Relaxed structures from a DFT study of C on O's site in HfO2 (P42/nmc)

They can include metastable forms and reference structures, such as a clean host or a free molecule. Learned potentials proposed many of the starting structures, and made any amorphous part.

A periodic cell (CHf20O39, charge -2), relaxed in r2SCAN:
60
Lattice="3.5764 7.1528 -5.2019 3.5764 7.1528 5.2019 7.1528 -3.5764 -5.2019" pbc="T T T"
O 9.84 2.672 -8.094
O 8.044 4.426 -7.472
Hf 6.239 4.438 -6.52
Hf 9.824 4.422 -6.489
O 9.904 2.633 -5.492
O 6.235 2.682 -5.456
O 6.458 6.18 -5.486
O 9.821 6.209 -5.484
O 13.16 9.836 -5.523
O 8.052 0.849 -4.903
O 8.148 4.375 -4.868
O 4.428 4.53 -4.91
O 11.514 8.031 -4.858
O 8.148 8.006 -4.832
Hf 8.01 -0.988 -3.904
Hf 8.053 6.171 -3.896
Hf 11.605 6.243 -3.918
Hf 4.491 6.341 -3.879
Hf 8.026 9.82 -3.894
Hf 11.622 9.853 -3.908
Hf 8.048 2.61 -3.83
Hf 4.452 2.756 -3.849
O 6.236 -0.906 -2.864
O 9.864 2.631 -2.89
O 2.648 2.748 -2.889
O 6.245 2.699 -2.883
O 6.28 6.269 -2.867
O 9.844 6.286 -2.859
O 9.83 9.843 -2.874
O 6.222 9.855 -2.887
O 4.452 0.899 -2.285
O 8.003 0.972 -2.255
O 4.494 4.421 -2.262
O 8.052 4.463 -2.289
O 4.464 8.042 -2.309
O 8.036 8.116 -2.26
O 11.62 8.079 -2.273
O 8.028 11.578 -2.278
Hf 2.701 4.432 -1.304
Hf 6.3 4.484 -1.253
Hf 9.956 4.504 -1.255
Hf 6.255 8.093 -1.279
Hf 9.837 8.073 -1.305
Hf 6.225 11.66 -1.304
Hf 2.557 0.853 -1.233
Hf 6.203 0.876 -1.246
O 2.88 2.684 -0.302
O 6.245 2.679 -0.289
O 6.225 6.308 -0.286
O 9.634 6.322 -0.281
O 6.184 9.883 -0.286
C 0.881 0.88 0.143
O 4.455 8.055 0.231
O 4.544 4.478 0.34
O 7.924 8.125 0.344
O 7.897 4.518 0.366
Hf 4.482 6.28 1.266
Hf 8.033 6.329 1.325
O 6.231 6.215 2.34
O 4.473 8.049 2.721

A periodic cell (CHf48O95, charge -2), relaxed in r2SCAN:
144
Lattice="0 -7.1528 10.4038 7.1528 -10.7293 0 7.1528 10.7293 0" pbc="T T T"
C 0.898 0.877 0.12
O 8.058 -6.392 0.277
O 4.35 -6.225 0.32
O 8.052 -2.751 0.335
O 4.615 -2.737 0.328
O 11.495 -2.728 0.328
O 8.051 0.887 0.33
O 4.596 4.502 0.322
O 8.047 4.53 0.297
O 8.04 8.165 0.265
O 4.681 0.884 0.357
O 11.406 0.894 0.364
Hf 8.049 -8.171 1.325
Hf 8.053 -4.579 1.292
Hf 4.482 -4.481 1.345
Hf 11.623 -4.478 1.339
Hf 4.491 -0.916 1.292
Hf 8.054 -0.925 1.288
Hf 11.616 -0.906 1.293
Hf 0.903 -0.799 1.335
Hf 4.482 2.683 1.292
Hf 8.052 2.712 1.27
Hf 11.622 2.689 1.294
Hf 8.052 6.347 1.284
O 6.253 -8.054 2.329
O 9.847 -8.052 2.325
O 2.691 -4.467 2.312
O 6.268 -4.488 2.325
O 9.838 -4.488 2.325
O 2.705 -0.912 2.324
O 6.279 -0.913 2.33
O 9.826 -0.912 2.33
O 13.404 -0.913 2.319
O 6.277 2.701 2.318
O 9.827 2.704 2.318
O 6.26 6.264 2.312
O 8.052 -9.847 2.937
O 4.481 -6.257 2.912
O 8.051 -6.198 2.93
O 0.9 -2.757 2.919
O 4.48 -2.702 2.922
O 8.053 -2.702 2.925
O 11.625 -2.7 2.921
O 4.482 0.893 2.92
O 8.054 0.893 2.907
O 11.624 0.889 2.922
O 4.471 4.472 2.913
O 8.052 4.488 2.853
Hf 6.24 -9.83 3.933
Hf 2.665 -6.273 3.876
Hf 6.265 -6.255 3.919
Hf 9.838 -6.255 3.916
Hf 2.687 -2.687 3.915
Hf 6.274 -2.688 3.913
Hf 9.833 -2.69 3.913
Hf 13.417 -2.689 3.912
Hf 2.712 0.902 3.931
Hf 6.277 0.881 3.901
Hf 9.829 0.878 3.904
Hf 6.286 4.457 3.875
O 6.25 -11.625 4.922
O 6.263 -8.043 4.931
O 9.837 -8.041 4.931
O 2.673 -4.484 4.91
O 6.257 -4.475 4.93
O 9.846 -4.478 4.931
O 13.433 -4.485 4.91
O 2.699 -0.892 4.924
O 6.25 -0.902 4.924
O 9.861 -0.905 4.924
O 6.287 2.675 4.909
O 9.825 2.675 4.908
O 8.055 4.461 5.397
O 4.485 -9.827 5.521
O 8.05 -9.834 5.528
O 4.47 -6.265 5.505
O 8.048 -6.263 5.522
O 11.638 -6.267 5.506
O 0.901 -2.668 5.497
O 4.461 -2.697 5.521
O 8.052 -2.689 5.513
O 11.644 -2.701 5.522
O 4.469 0.905 5.519
O 8.057 0.868 5.491
Hf 0.902 -4.495 6.45
Hf 8.054 2.691 6.449
Hf 8.053 -11.621 6.529
Hf 4.486 -8.029 6.544
Hf 8.052 -8.045 6.541
Hf 11.62 -8.03 6.547
Hf 4.481 -4.493 6.537
Hf 8.051 -4.479 6.535
Hf 11.623 -4.495 6.539
Hf 4.472 -0.9 6.516
Hf 8.051 -0.905 6.524
Hf 11.633 -0.902 6.513
O 6.264 -11.635 7.521
O 9.841 -11.634 7.523
O 2.671 -8.093 7.507
O 6.269 -8.074 7.531
O 9.836 -8.07 7.53
O 6.266 -4.453 7.525
O 9.836 -4.45 7.523
O 2.67 -4.44 7.508
O 13.436 -4.446 7.51
O 6.261 -0.892 7.517
O 9.843 -0.892 7.516
O 6.284 2.65 7.508
O 0.905 -6.267 7.886
O 8.052 -13.405 8.093
O 4.491 -9.867 8.118
O 8.053 -9.871 8.126
O 4.49 -6.27 8.095
O 8.051 -6.262 8.115
O 11.613 -6.261 8.099
O 4.487 -2.663 8.115
O 8.051 -2.653 8.106
O 11.617 -2.665 8.115
O 4.462 0.867 8.116
O 8.05 0.874 8.084
Hf 6.264 -13.459 9.083
Hf 6.271 -9.887 9.15
Hf 2.686 -9.806 9.077
Hf 2.57 -6.271 9.129
Hf 6.248 -6.267 9.141
Hf 9.855 -6.265 9.143
Hf 13.54 -6.267 9.119
Hf 2.687 -2.731 9.087
Hf 6.27 -2.646 9.14
Hf 9.832 -2.644 9.138
Hf 6.265 0.929 9.086
Hf 9.836 -9.885 9.151
O 5.998 -15.197 10.091
O 6.318 -11.708 10.128
O 9.792 -11.704 10.129
O 2.962 -8.072 10.086
O 6.342 -8.085 10.11
O 9.76 -8.083 10.11
O 13.127 -8.059 10.079
O 2.957 -4.472 10.088
O 6.34 -4.447 10.103
O 9.754 -4.442 10.101
O 6.302 -0.827 10.121
O 9.79 -0.826 10.122

A periodic cell (CHf20O39, charge +3, atomic moments summing to 0.7 μB), relaxed in r2SCAN:
60
Lattice="3.5764 7.1528 -5.2019 3.5764 7.1528 5.2019 7.1528 -3.5764 -5.2019" pbc="T T T"
O 9.795 2.657 -8.03
O 8.053 4.534 -7.634
Hf 6.323 4.373 -6.492
Hf 9.822 4.578 -6.485
O 6.568 6.199 -5.626
O 6.247 2.586 -5.467
O 9.96 2.746 -5.516
O 9.84 6.333 -5.428
O 13.395 9.892 -5.413
O 8.085 8.161 -5.101
O 8.256 0.891 -4.96
O 8.125 4.405 -5.017
O 4.547 4.512 -5.042
O 11.59 8.13 -4.97
Hf 4.463 2.646 -3.968
Hf 8.042 6.255 -3.994
Hf 11.624 9.931 -3.971
Hf 8.11 2.69 -3.927
Hf 4.395 6.225 -3.887
Hf 11.652 6.375 -3.946
Hf 8.125 9.781 -3.829
Hf 8.085 -0.729 -3.676
O 6.218 6.342 -3.021
O 6.309 2.734 -2.908
O 9.889 2.835 -2.871
O 6.28 -0.876 -2.776
O 2.664 2.529 -2.767
O 9.914 6.103 -2.833
O 9.879 9.841 -2.846
O 6.364 9.901 -2.764
O 4.696 0.947 -2.532
O 4.407 4.433 -2.474
O 7.946 4.57 -2.478
O 8.164 11.726 -2.451
O 8.094 7.974 -2.437
O 11.607 8.001 -2.385
O 8.131 0.94 -2.348
O 4.467 8.13 -2.326
Hf 3.009 0.756 -1.513
Hf 6.192 4.44 -1.476
Hf 2.644 4.622 -1.384
Hf 6.358 0.989 -1.258
Hf 9.589 4.532 -1.327
Hf 6.264 8.042 -1.301
Hf 9.848 7.978 -1.349
Hf 6.418 11.688 -1.317
O 5.935 6.164 -0.448
O 6.3 2.79 -0.26
O 9.846 6.307 -0.182
O 6.277 9.922 -0.226
C 1.114 0.93 -0.025
O 2.075 1.942 0.04
O 4.101 4.213 0.166
O 8.035 4.561 0.151
O 7.897 7.998 0.153
O 4.495 8.097 0.442
Hf 4.452 6.128 1.113
Hf 8.154 6.295 1.291
O 6.263 6.528 2.151
O 4.473 7.895 3.811

A periodic cell (CHf20O39, charge +6), relaxed in r2SCAN:
60
Lattice="3.5764 7.1528 -5.2019 3.5764 7.1528 5.2019 7.1528 -3.5764 -5.2019" pbc="T T T"
O 9.744 2.586 -7.969
O 7.949 4.505 -7.641
Hf 9.82 4.593 -6.483
Hf 6.255 4.574 -6.401
C 8.044 -1.619 -5.971
O 6.317 2.721 -5.46
O 6.921 -1.287 -5.439
O 9.798 2.737 -5.448
O 6.055 6.366 -5.358
O 9.939 6.375 -5.432
O 13.649 9.953 -5.375
O 8.044 4.606 -5.063
O 4.475 4.358 -4.954
O 8.008 8.152 -5.05
O 8.044 0.917 -4.868
O 11.817 8.129 -4.869
Hf 4.504 2.486 -3.965
Hf 7.996 2.783 -4.014
Hf 11.704 9.987 -3.986
Hf 8.042 6.327 -3.877
Hf 11.669 6.312 -3.942
Hf 4.441 6.062 -3.785
Hf 8.205 9.789 -3.724
Hf 8.08 -0.638 -3.508
O 6.242 -1.041 -2.874
O 2.8 2.422 -2.811
O 6.228 2.612 -2.832
O 9.866 2.765 -2.846
O 9.771 6.04 -2.827
O 6.266 6.258 -2.793
O 10.011 9.597 -2.816
O 6.361 9.858 -2.766
O 4.693 0.736 -2.452
O 7.848 4.393 -2.54
O 4.419 4.502 -2.407
O 4.481 8.03 -2.439
O 8.069 8.023 -2.396
O 8.168 11.591 -2.417
O 8.124 0.902 -2.208
O 11.647 7.61 -2.212
Hf 9.522 4.295 -1.517
Hf 3.03 0.755 -1.44
Hf 6.172 4.448 -1.387
Hf 2.635 4.604 -1.324
Hf 6.225 7.942 -1.329
Hf 9.878 8.127 -1.339
Hf 6.338 1.028 -1.213
Hf 6.413 11.557 -1.183
O 2.006 2.257 -0.188
O 6.34 2.784 -0.157
O 6.102 6.134 -0.202
O 6.308 9.72 -0.217
O 8.179 4.585 0.077
O 4.134 4.218 0.177
O 8.277 7.818 0.151
O 4.42 8.012 0.377
Hf 4.38 6.077 1.126
Hf 7.94 6.198 1.399
O 6.152 6.427 2.388
O 4.484 8.281 3.46

A periodic cell (CHf20O39, charge +6), relaxed in HSE06:
60
Lattice="3.5764 7.1528 -5.2019 3.5764 7.1528 5.2019 7.1528 -3.5764 -5.2019" pbc="T T T"
O 9.643 2.606 -7.843
O 8.062 4.467 -7.636
Hf 6.239 4.29 -6.621
Hf 9.83 4.534 -6.522
O 6.27 2.583 -5.428
O 9.838 2.807 -5.322
O 9.808 6.363 -5.34
O 13.537 9.947 -5.261
O 7.858 4.58 -5.065
O 11.703 8.149 -5.066
O 8.098 0.923 -4.966
O 4.707 4.596 -5.046
O 5.142 7.644 -4.961
O 7.353 7.601 -5.023
C 6.249 7.314 -4.447
Hf 4.621 2.63 -4.012
Hf 8.044 2.776 -4.002
Hf 11.699 6.395 -3.995
Hf 8.087 -0.827 -3.862
Hf 8.001 9.954 -3.864
Hf 8.394 6.129 -3.766
Hf 11.538 9.806 -3.809
Hf 4.155 6.086 -3.68
O 6.271 6.497 -3.464
O 2.751 2.701 -2.975
O 6.28 9.411 -2.968
O 6.282 -0.914 -2.787
O 6.381 2.654 -2.766
O 9.785 9.867 -2.777
O 9.735 2.718 -2.743
O 10.048 6.104 -2.733
O 4.57 0.922 -2.457
O 7.963 11.546 -2.452
O 8.219 0.668 -2.409
O 4.5 4.539 -2.377
O 7.943 4.637 -2.404
O 4.408 7.839 -2.393
O 8.166 7.805 -2.415
O 11.588 7.983 -2.395
Hf 2.715 1.142 -1.698
Hf 6.418 0.85 -1.48
Hf 9.727 4.409 -1.387
Hf 6.307 8.103 -1.251
Hf 2.632 4.556 -1.19
Hf 9.87 7.865 -1.238
Hf 6.337 11.78 -1.22
Hf 6.167 4.283 -1.136
O 6.211 6.221 -0.353
O 2.675 2.692 -0.314
O 6.451 9.919 -0.314
O 5.924 2.43 -0.164
O 10.048 6.036 -0.134
O 7.893 4.34 0.181
O 4.43 4.511 0.229
O 8.092 7.941 0.196
O 4.575 8.156 0.219
Hf 8.022 6.156 1.319
Hf 4.451 6.367 1.29
O 6.279 6.239 2.461
O 4.455 7.899 2.869

A periodic cell (CHf20O39, charge +5, net moment 1 μB), relaxed in HSE06:
60
Lattice="3.5764 7.1528 -5.2019 3.5764 7.1528 5.2019 7.1528 -3.5764 -5.2019" pbc="T T T"
O 9.805 2.685 -7.973
O 7.961 4.514 -7.593
Hf 9.802 4.558 -6.518
Hf 6.232 4.475 -6.404
C 8.044 -1.34 -6.167
O 6.886 -1.228 -5.466
O 6.28 2.659 -5.405
O 9.832 2.735 -5.45
O 6.069 6.319 -5.36
O 9.894 6.338 -5.424
O 13.662 9.899 -5.381
O 8.091 0.922 -4.958
O 4.478 4.348 -4.958
O 8.021 4.554 -5.026
O 7.98 8.126 -5.044
O 11.786 8.085 -4.985
Hf 4.487 2.483 -3.959
Hf 8.009 2.748 -3.963
Hf 8.047 6.308 -3.88
Hf 11.656 6.305 -3.923
Hf 11.644 9.849 -3.88
Hf 4.47 6.065 -3.801
Hf 8.139 9.797 -3.748
Hf 8.063 -0.679 -3.577
O 6.227 -0.972 -2.855
O 2.753 2.569 -2.773
O 6.223 2.652 -2.801
O 9.86 2.795 -2.841
O 9.799 6.189 -2.802
O 6.273 6.267 -2.783
O 6.326 9.885 -2.762
O 9.884 9.768 -2.737
O 4.61 0.795 -2.455
O 7.906 4.43 -2.483
O 11.619 8.048 -2.466
O 4.433 4.537 -2.394
O 8.051 8.044 -2.393
O 4.486 8.068 -2.449
O 8.113 11.64 -2.42
O 8.096 0.94 -2.313
Hf 2.938 0.747 -1.397
Hf 9.576 4.293 -1.412
Hf 6.192 4.411 -1.366
Hf 2.616 4.588 -1.358
Hf 9.859 8.077 -1.353
Hf 6.222 7.931 -1.304
Hf 6.317 0.984 -1.246
Hf 6.378 11.554 -1.205
O 1.995 2.227 -0.168
O 6.12 6.118 -0.188
O 6.336 9.716 -0.205
O 6.321 2.726 -0.133
O 8.174 4.515 0.15
O 4.144 4.232 0.169
O 8.24 7.804 0.154
O 4.471 8.027 0.366
Hf 4.376 6.08 1.149
Hf 7.923 6.173 1.394
O 6.141 6.423 2.382
O 4.46 8.325 3.395

A periodic cell (CHf20O39, charge +4), relaxed in HSE06:
60
Lattice="3.5764 7.1528 -5.2019 3.5764 7.1528 5.2019 7.1528 -3.5764 -5.2019" pbc="T T T"
O 9.667 2.618 -7.893
O 7.993 4.522 -7.712
Hf 6.214 4.27 -6.649
Hf 9.737 4.511 -6.567
O 6.282 2.582 -5.496
O 10.007 6.233 -5.436
O 9.795 2.774 -5.341
O 13.543 9.936 -5.269
O 8.04 7.868 -5.152
O 4.663 4.541 -5.061
O 7.828 4.631 -5.119
O 5.579 7.083 -5.127
O 8.087 0.9 -4.99
O 11.685 8.149 -5.048
Hf 4.538 2.662 -4.049
Hf 11.686 6.36 -4.015
Hf 7.975 9.733 -3.996
Hf 8.059 -0.792 -3.857
Hf 8.064 2.77 -3.93
Hf 11.587 9.867 -3.916
Hf 8.119 6.234 -3.805
Hf 4.363 6.098 -3.598
O 2.731 2.446 -2.946
O 6.269 2.749 -2.912
O 6.224 9.562 -2.913
O 9.822 9.824 -2.856
O 6.335 -1.002 -2.821
O 9.904 6.038 -2.835
O 6.271 6.131 -2.815
O 9.942 2.855 -2.736
O 4.739 0.835 -2.602
O 7.97 4.429 -2.488
O 8.108 7.939 -2.466
O 7.993 11.54 -2.492
O 8.171 0.941 -2.436
O 4.342 4.415 -2.415
O 11.608 7.883 -2.41
O 4.417 7.802 -2.251
Hf 3.078 0.985 -1.553
Hf 6.405 0.855 -1.326
Hf 6.165 4.414 -1.347
Hf 9.556 4.469 -1.308
Hf 9.842 7.946 -1.339
Hf 6.265 8.04 -1.279
Hf 6.358 11.787 -1.251
Hf 2.586 4.527 -1.203
O 2.725 2.63 -0.268
O 6.156 2.612 -0.281
O 6.299 9.942 -0.327
O 6.255 6.17 -0.19
O 9.767 6.234 -0.175
C 1.132 0.869 -0.087
O 7.988 4.407 0.108
O 7.966 8.03 0.115
O 4.4 4.434 0.151
O 4.676 8.037 0.482
Hf 4.502 6.161 1.225
Hf 8.05 6.253 1.23
O 6.204 6.379 2.525
O 4.499 8.239 3.839

A periodic cell (CHf20O39, charge +3, net moment 1 μB), relaxed in HSE06:
60
Lattice="3.5764 7.1528 -5.2019 3.5764 7.1528 5.2019 7.1528 -3.5764 -5.2019" pbc="T T T"
O 9.707 2.66 -7.975
O 8.001 4.543 -7.686
Hf 6.315 4.346 -6.454
Hf 9.777 4.561 -6.505
O 6.641 6.196 -5.686
O 9.975 2.762 -5.483
O 6.229 2.555 -5.425
O 9.819 6.304 -5.408
O 13.347 9.891 -5.368
O 8.101 4.361 -5.052
O 4.557 4.551 -5.085
O 8.095 8.171 -5.111
O 8.318 0.892 -4.884
O 11.481 8.151 -4.888
Hf 8.013 6.238 -4.011
Hf 11.568 9.999 -3.995
Hf 4.452 2.684 -3.948
Hf 8.108 2.688 -3.879
Hf 11.626 6.404 -3.9
Hf 4.32 6.239 -3.831
Hf 8.099 9.771 -3.814
Hf 8.059 -0.721 -3.657
O 6.188 6.112 -3.094
O 6.285 2.759 -2.891
O 9.917 2.8 -2.825
O 9.871 6.101 -2.809
O 9.848 9.772 -2.802
O 6.272 -0.905 -2.737
O 2.649 2.512 -2.749
O 6.34 9.924 -2.702
O 4.716 0.95 -2.558
O 4.339 4.416 -2.491
O 7.988 4.502 -2.497
O 7.987 7.934 -2.468
O 8.198 11.717 -2.491
O 4.461 8.046 -2.369
O 8.109 0.954 -2.3
O 11.566 7.908 -2.292
Hf 3.019 0.771 -1.532
Hf 6.185 4.476 -1.544
Hf 9.744 7.975 -1.378
Hf 6.459 11.739 -1.359
Hf 9.595 4.55 -1.302
Hf 2.6 4.611 -1.338
Hf 6.342 1.001 -1.198
Hf 6.177 8.144 -1.181
O 5.898 6.179 -0.484
O 6.276 2.838 -0.233
O 6.246 10.003 -0.167
O 9.859 6.337 -0.139
C 1.118 0.894 -0.002
O 2.074 1.903 0.087
O 8.009 4.612 0.113
O 7.873 8.019 0.129
O 4.067 4.191 0.17
O 4.547 8.125 0.406
Hf 4.466 6.113 1.09
Hf 8.154 6.32 1.302
O 6.253 6.584 2.109
O 4.484 7.885 3.837

A periodic cell (CHf20O39, charge +2), relaxed in HSE06:
60
Lattice="3.5764 7.1528 -5.2019 3.5764 7.1528 5.2019 7.1528 -3.5764 -5.2019" pbc="T T T"
O 9.778 2.687 -8
O 7.99 4.521 -7.583
Hf 9.868 4.459 -6.631
Hf 6.237 4.621 -6.427
O 9.925 6.253 -5.786
O 6.294 2.73 -5.458
O 9.734 2.772 -5.443
O 5.943 6.468 -5.373
O 13.51 9.773 -5.392
O 7.904 4.626 -5.001
O 8.084 8.035 -4.998
O 8.044 0.951 -4.916
O 4.51 4.406 -4.901
O 11.557 8.096 -4.885
C 6.898 -1.806 -4.757
Hf 7.998 2.839 -3.985
Hf 4.511 2.61 -3.913
Hf 11.676 6.255 -3.897
Hf 8.13 9.835 -3.914
Hf 11.63 9.891 -3.892
Hf 4.429 6.151 -3.8
Hf 8.016 6.323 -3.841
Hf 8.348 -0.681 -3.73
O 6.322 -1.338 -3.447
O 9.838 6.097 -3.088
O 2.774 2.562 -2.805
O 6.25 2.644 -2.82
O 9.758 2.643 -2.845
O 6.25 6.217 -2.788
O 9.862 9.758 -2.831
O 6.476 9.797 -2.683
O 4.615 0.689 -2.412
O 7.971 4.431 -2.432
O 4.56 8.033 -2.432
O 4.417 4.542 -2.324
O 8.098 7.925 -2.345
O 11.653 7.905 -2.307
O 8.076 11.695 -2.303
O 8.057 0.762 -2.249
Hf 2.813 0.917 -1.405
Hf 9.757 4.329 -1.389
Hf 6.261 4.513 -1.325
Hf 6.288 8.043 -1.266
Hf 9.877 8.144 -1.319
Hf 6.302 1.005 -1.22
Hf 2.646 4.492 -1.197
Hf 6.326 11.593 -1.23
O 9.815 6.214 -0.506
O 2.622 2.606 -0.152
O 6.153 2.758 -0.211
O 6.261 6.239 -0.192
O 6.239 9.832 -0.172
O 7.962 4.42 0.157
O 8.079 8.032 0.212
O 4.318 4.497 0.314
O 4.5 8.021 0.268
Hf 7.899 6.216 1.245
Hf 4.41 6.281 1.367
O 6.233 6.299 2.404
O 4.479 8.005 2.99

A periodic cell (CHf20O39, charge +1, net moment 1 μB), relaxed in HSE06:
60
Lattice="3.5764 7.1528 -5.2019 3.5764 7.1528 5.2019 7.1528 -3.5764 -5.2019" pbc="T T T"
O 9.763 2.707 -8.039
O 8.005 4.547 -7.592
Hf 6.258 4.424 -6.517
Hf 9.799 4.452 -6.512
O 9.911 2.62 -5.485
O 6.229 2.662 -5.483
O 6.505 6.155 -5.516
O 9.876 6.254 -5.5
O 13.308 9.824 -5.446
O 8.073 0.869 -4.973
O 8.165 4.38 -4.984
O 4.47 4.511 -4.997
O 8.11 8.02 -4.97
O 11.565 8.082 -4.983
Hf 11.612 6.334 -3.992
Hf 11.598 9.875 -3.955
Hf 8.091 -0.906 -3.865
Hf 4.431 2.686 -3.913
Hf 8.1 2.665 -3.884
Hf 8.035 6.175 -3.92
Hf 8.052 9.798 -3.947
Hf 4.398 6.253 -3.838
O 6.304 -0.897 -2.876
O 2.606 2.478 -2.865
O 6.261 2.7 -2.922
O 9.922 2.849 -2.858
O 9.906 6.018 -2.88
O 6.207 6.2 -2.912
O 9.827 9.811 -2.877
O 6.309 9.793 -2.845
O 4.616 0.897 -2.417
O 8.141 0.947 -2.387
O 4.357 4.399 -2.409
O 7.933 4.466 -2.41
O 8.07 7.921 -2.381
O 4.47 8.025 -2.356
O 11.596 7.979 -2.394
O 8.082 11.665 -2.419
Hf 6.148 4.453 -1.373
Hf 2.954 0.832 -1.261
Hf 6.37 0.893 -1.328
Hf 2.601 4.419 -1.294
Hf 6.28 8.059 -1.295
Hf 9.828 8.067 -1.334
Hf 6.346 11.676 -1.312
Hf 9.582 4.529 -1.244
O 6.278 2.685 -0.309
O 6.184 6.237 -0.327
O 9.671 6.356 -0.267
O 6.215 9.902 -0.285
O 2.761 2.676 -0.248
C 0.906 0.87 0.047
O 4.513 4.407 0.195
O 8.003 4.511 0.233
O 7.907 8.092 0.224
O 4.485 8.048 0.363
Hf 4.497 6.169 1.181
Hf 8.064 6.326 1.299
O 6.201 6.495 2.298
O 4.478 8.018 3.871

A periodic cell (CHf20O39), relaxed in HSE06:
60
Lattice="3.5764 7.1528 -5.2019 3.5764 7.1528 5.2019 7.1528 -3.5764 -5.2019" pbc="T T T"
O 9.787 2.687 -8.053
O 8.03 4.544 -7.563
Hf 6.265 4.44 -6.522
Hf 9.817 4.455 -6.5
O 9.917 2.627 -5.487
O 6.26 2.683 -5.489
O 6.456 6.154 -5.478
O 9.882 6.254 -5.509
O 13.25 9.794 -5.467
O 8.073 0.875 -4.978
O 8.178 4.401 -4.957
O 4.444 4.491 -4.978
O 11.532 8.073 -4.957
O 8.091 8.007 -4.936
Hf 11.587 6.332 -3.975
Hf 8.097 -0.935 -3.923
Hf 4.42 2.701 -3.873
Hf 8.095 2.664 -3.872
Hf 8.017 6.172 -3.895
Hf 4.417 6.299 -3.923
Hf 8.055 9.804 -3.946
Hf 11.614 9.866 -3.947
O 6.31 -0.852 -2.884
O 2.59 2.489 -2.872
O 6.258 2.683 -2.931
O 9.927 2.873 -2.871
O 9.875 6.058 -2.875
O 6.204 6.215 -2.883
O 6.306 9.832 -2.852
O 9.835 9.834 -2.878
O 4.585 0.904 -2.385
O 7.933 4.46 -2.384
O 8.062 7.971 -2.361
O 11.591 7.993 -2.387
O 8.08 11.676 -2.387
O 8.14 1.037 -2.347
O 4.376 4.327 -2.348
O 4.471 8.047 -2.337
Hf 6.364 0.896 -1.341
Hf 2.611 4.448 -1.311
Hf 6.153 4.469 -1.342
Hf 6.277 8.063 -1.297
Hf 9.829 8.079 -1.32
Hf 6.33 11.646 -1.312
Hf 2.904 0.86 -1.219
Hf 9.613 4.505 -1.219
O 2.845 2.724 -0.266
O 6.26 2.683 -0.31
O 6.215 6.264 -0.306
O 9.642 6.363 -0.276
O 6.179 9.891 -0.285
C 0.896 0.894 0.108
O 4.563 4.445 0.245
O 7.918 8.117 0.244
O 8.004 4.511 0.266
O 4.472 8.047 0.388
Hf 4.506 6.186 1.227
Hf 8.074 6.346 1.306
O 6.217 6.461 2.329
O 4.47 8.049 3.819

A periodic cell (CHf20O39, charge -1, net moment 1 μB), relaxed in HSE06:
60
Lattice="3.5764 7.1528 -5.2019 3.5764 7.1528 5.2019 7.1528 -3.5764 -5.2019" pbc="T T T"
O 9.861 2.677 -8.07
O 8.054 4.422 -7.511
Hf 6.253 4.442 -6.54
Hf 9.836 4.43 -6.49
O 9.895 2.629 -5.483
O 6.457 6.188 -5.503
O 9.883 6.242 -5.493
O 13.327 9.923 -5.483
O 6.258 2.692 -5.448
O 8.053 0.849 -4.932
O 8.175 4.405 -4.903
O 4.45 4.527 -4.93
O 8.168 8.016 -4.895
O 11.616 8.088 -4.914
Hf 11.636 6.266 -3.969
Hf 8.052 2.631 -3.87
Hf 4.471 2.747 -3.87
Hf 8.061 6.207 -3.924
Hf 4.509 6.31 -3.854
Hf 8.035 9.799 -3.904
Hf 11.646 9.882 -3.9
Hf 8.021 -0.93 -3.848
O 6.231 -0.903 -2.879
O 9.853 2.648 -2.88
O 2.67 2.728 -2.88
O 6.261 2.676 -2.871
O 6.291 6.279 -2.872
O 9.86 6.276 -2.881
O 6.245 9.839 -2.868
O 9.838 9.839 -2.867
O 4.469 0.897 -2.335
O 8.034 0.932 -2.304
O 4.496 4.433 -2.303
O 8.048 4.468 -2.333
O 4.473 8.053 -2.329
O 8.052 8.095 -2.315
O 11.633 8.072 -2.313
O 8.042 11.606 -2.312
Hf 9.925 4.568 -1.354
Hf 2.599 0.81 -1.347
Hf 6.222 0.902 -1.275
Hf 2.7 4.405 -1.297
Hf 6.301 4.475 -1.264
Hf 6.269 8.1 -1.292
Hf 9.851 8.091 -1.332
Hf 6.25 11.704 -1.289
O 2.767 2.612 -0.28
O 6.256 2.685 -0.274
O 6.217 6.29 -0.286
O 9.62 6.339 -0.313
O 6.195 9.897 -0.283
C 0.893 0.903 0.123
O 4.469 8.051 0.2
O 4.483 4.443 0.288
O 7.916 4.51 0.316
O 7.919 8.129 0.296
Hf 4.465 6.263 1.238
Hf 8.036 6.327 1.273
O 6.24 6.241 2.327
O 4.477 8.05 2.679

A periodic cell (CHf20O39, charge -2), relaxed in HSE06:
60
Lattice="3.5764 7.1528 -5.2019 3.5764 7.1528 5.2019 7.1528 -3.5764 -5.2019" pbc="T T T"
O 9.911 2.641 -8.088
O 8.031 4.171 -7.287
Hf 6.143 4.413 -6.597
Hf 9.826 4.398 -6.414
O 9.944 6.255 -5.509
O 13.143 9.967 -5.479
O 9.913 2.536 -5.446
O 6.378 2.717 -5.399
O 6.502 6.044 -5.391
O 8.107 0.737 -5
O 4.401 4.509 -5.005
O 8.13 7.94 -4.973
O 11.575 8.102 -4.933
O 8.428 4.394 -4.676
Hf 11.683 6.222 -4.075
Hf 8.035 9.797 -4.053
Hf 8.155 2.513 -3.97
Hf 7.933 -1.048 -3.885
Hf 4.521 6.344 -3.919
Hf 4.64 2.81 -3.795
Hf 8.095 6.181 -3.775
Hf 11.626 9.884 -3.825
O 2.718 3.012 -3.133
O 6.261 9.671 -3.09
O 9.999 6.305 -2.852
O 6.136 -0.946 -2.845
O 6.447 2.799 -2.843
O 9.874 2.795 -2.822
O 6.252 6.337 -2.844
O 9.725 9.851 -2.846
O 8.065 0.894 -2.387
O 4.516 1.027 -2.447
O 8.099 7.977 -2.37
O 4.42 8.061 -2.367
O 7.928 11.667 -2.358
O 4.603 4.444 -2.306
O 11.608 8.229 -2.317
O 8.119 4.779 -2.091
Hf 2.72 4.428 -1.455
Hf 10.101 4.558 -1.39
Hf 6.271 8.111 -1.432
Hf 6.271 0.876 -1.29
Hf 9.853 8.082 -1.331
Hf 2.708 0.729 -1.164
Hf 6.355 4.516 -1.167
Hf 6.185 11.785 -1.236
O 3.082 2.675 -0.539
O 6.004 9.891 -0.515
O 6.248 2.648 -0.285
O 9.65 6.322 -0.251
O 6.294 6.41 -0.235
C 0.976 0.879 0.072
O 4.419 7.989 0.174
O 7.987 8.277 0.187
O 4.68 4.509 0.32
O 7.746 4.558 0.554
Hf 8.016 6.472 1.199
Hf 4.526 6.27 1.292
O 6.32 6.183 2.432
O 4.689 8.106 2.638
